Relaxed structures: Al7P3As2Sb2

One point defect at a time was put into Al7P3As2Sb2: As vacancy (site 2 of 2); Sb vacancy (site 1 of 2). The perfect cell has 56 atoms. Its lattice was held, and the atoms relaxed.

Al7P3As2Sb2 (R3m), relaxed in PBEsol (VASP):
{"group": "R3m", "cell": {"a": 4.046, "c": 69.656}, "sites": [["Al", "3a", 0, 0, 0.1404], ["Al", "3a", 0, 0, 0.285], ["Al", "3a", 0, 0, 0.4295], ["Al", "3a", 0, 0, 0.5742], ["Al", "3a", 0, 0, 0.7188], ["Al", "3a", 0, 0, 0.854], ["Al", "3a", 0, 0, 0.9986], ["As", "3a", 0, 0, 0.1758], ["As", "3a", 0, 0, 0.3203], ["P", "3a", 0, 0, 0.4636], ["P", "3a", 0, 0, 0.6083], ["P", "3a", 0, 0, 0.7528], ["Sb", "3a", 0, 0, 0.0366], ["Sb", "3a", 0, 0, 0.8921]]}

A neutral As vacancy (site 2 of 2) in Al7P3As2Sb2 (R3m), 56-atom cell, relaxed in r2SCAN (VASP):
{"group": "R3m", "cell": {"a": 8.097, "c": 69.723}, "sites": [["Al", "3a", 0, 0, 0.1481], ["Al", "3a", 0, 0, 0.285], ["Al", "3a", 0, 0, 0.4304], ["Al", "3a", 0, 0, 0.5721], ["Al", "3a", 0, 0, 0.7206], ["Al", "3a", 0, 0, 0.853], ["Al", "3a", 0, 0, 0.9981], ["Al", "9b", 0.001, 0.5005, 0.7195], ["Al", "9b", 0.0015, 0.5008, 0.2844], ["Al", "9b", 0.0246, 0.5123, 0.8503], ["Al", "9b", 0.1672, 0.3344, 0.332], ["Al", "9b", 0.1683, 0.3366, 0.4742], ["Al", "9b", 0.1687, 0.3374, 0.9069], ["Al", "9b", 0.1692, 0.3384, 0.7647], ["As", "3a", 0, 0, 0.3205], ["As", "9b", 0.0009, 0.5004, 0.1758], ["As", "9b", 0.0009, 0.5004, 0.3199], ["P", "3a", 0, 0, 0.4642], ["P", "3a", 0, 0, 0.6067], ["P", "3a", 0, 0, 0.7547], ["P", "9b", 0.0007, 0.5004, 0.7534], ["P", "9b", 0.1673, 0.3346, 0.941], ["P", "9b", 0.1708, 0.3417, 0.7988], ["Sb", "3a", 0, 0, 0.0365], ["Sb", "3a", 0, 0, 0.8916], ["Sb", "9b", 0.0046, 0.5023, 0.8896], ["Sb", "9b", 0.1677, 0.3355, 0.3704]]}

A neutral As vacancy (site 2 of 2) in Al7P3As2Sb2 (R3m), 56-atom cell, relaxed in PBEsol (VASP):
{"group": "R3m", "cell": {"a": 8.091, "c": 69.656}, "sites": [["Al", "3a", 0, 0, 0.002], ["Al", "3a", 0, 0, 0.1472], ["Al", "3a", 0, 0, 0.279], ["Al", "3a", 0, 0, 0.4284], ["Al", "3a", 0, 0, 0.5695], ["Al", "3a", 0, 0, 0.7151], ["Al", "3a", 0, 0, 0.8514], ["Al", "9b", 0.0014, 0.5007, 0.0014], ["Al", "9b", 0.0033, 0.5017, 0.859], ["Al", "9b", 0.0049, 0.5025, 0.4265], ["Al", "9b", 0.0057, 0.5028, 0.5684], ["Al", "9b", 0.1674, 0.3347, 0.6137], ["Al", "9b", 0.1677, 0.3353, 0.0493], ["Al", "9b", 0.1832, 0.3664, 0.4835], ["As", "3a", 0, 0, 0.6794], ["As", "9b", 0.1673, 0.3346, 0.0135], ["As", "9b", 0.1681, 0.3362, 0.1573], ["P", "3a", 0, 0, 0.2448], ["P", "3a", 0, 0, 0.3937], ["P", "3a", 0, 0, 0.5356], ["P", "9b", 0.0015, 0.5008, 0.3923], ["P", "9b", 0.01, 0.505, 0.5342], ["P", "9b", 0.1671, 0.3342, 0.5797], ["Sb", "3a", 0, 0, 0.1085], ["Sb", "3a", 0, 0, 0.9637], ["Sb", "9b", 0.0028, 0.5014, 0.9629], ["Sb", "9b", 0.1695, 0.339, 0.4442]]}

A neutral Sb vacancy (site 1 of 2) in Al7P3As2Sb2 (R3m), 56-atom cell, spin-polarized, relaxed in r2SCAN (VASP):
{"group": "R3m", "cell": {"a": 8.097, "c": 69.723}, "sites": [["Al", "3a", 0, 0, 0.1409], ["Al", "3a", 0, 0, 0.2829], ["Al", "3a", 0, 0, 0.4298], ["Al", "3a", 0, 0, 0.5737], ["Al", "3a", 0, 0, 0.7184], ["Al", "3a", 0, 0, 0.8487], ["Al", "3a", 0, 0, 0.9984], ["Al", "9b", 0.0005, 0.5003, 0.4297], ["Al", "9b", 0.0022, 0.5011, 0.9981], ["Al", "9b", 0.0059, 0.5029, 0.8559], ["Al", "9b", 0.0628, 0.5314, 0.5733], ["Al", "9b", 0.1669, 0.3337, 0.4742], ["Al", "9b", 0.1669, 0.3339, 0.0521], ["Al", "9b", 0.1671, 0.3342, 0.6182], ["As", "3a", 0, 0, 0.1761], ["As", "3a", 0, 0, 0.319], ["As", "9b", 0.0067, 0.5033, 0.1767], ["As", "9b", 0.1667, 0.3334, 0.6536], ["P", "3a", 0, 0, 0.4641], ["P", "3a", 0, 0, 0.608], ["P", "3a", 0, 0, 0.7526], ["P", "9b", 0.0005, 0.5002, 0.464], ["P", "9b", 0.0056, 0.5028, 0.6074], ["P", "9b", 0.1668, 0.3335, 0.0862], ["Sb", "3a", 0, 0, 0.0367], ["Sb", "9b", 0.0011, 0.5005, 0.0364], ["Sb", "9b", 0.0102, 0.5051, 0.8937]]}

A neutral Sb vacancy (site 1 of 2) in Al7P3As2Sb2 (R3m), 56-atom cell, spin-polarized, relaxed in PBEsol (VASP):
{"group": "R3m", "cell": {"a": 8.091, "c": 69.656}, "sites": [["Al", "3a", 0, 0, 0.0701], ["Al", "3a", 0, 0, 0.2175], ["Al", "3a", 0, 0, 0.3593], ["Al", "3a", 0, 0, 0.5016], ["Al", "3a", 0, 0, 0.6525], ["Al", "3a", 0, 0, 0.7814], ["Al", "3a", 0, 0, 0.9265], ["Al", "9b", 0.0005, 0.5003, 0.2153], ["Al", "9b", 0.0006, 0.5003, 0.781], ["Al", "9b", 0.0006, 0.5003, 0.359], ["Al", "9b", 0.1669, 0.3338, 0.4035], ["Al", "9b", 0.168, 0.3361, 0.8354], ["Al", "9b", 0.17, 0.34, 0.9773], ["Al", "9b", 0.2008, 0.4017, 0.2601], ["As", "3a", 0, 0, 0.1814], ["As", "3a", 0, 0, 0.324], ["As", "9b", 0.1667, 0.3334, 0.5131], ["As", "9b", 0.1712, 0.3424, 0.6566], ["P", "3a", 0, 0, 0.0358], ["P", "3a", 0, 0, 0.7472], ["P", "3a", 0, 0, 0.8921], ["P", "9b", 0.0002, 0.5001, 0.7469], ["P", "9b", 0.1671, 0.3342, 0.3692], ["P", "9b", 0.1697, 0.3394, 0.2261], ["Sb", "3a", 0, 0, 0.4633], ["Sb", "9b", 0.1674, 0.3347, 0.797], ["Sb", "9b", 0.1733, 0.3465, 0.9394]]}
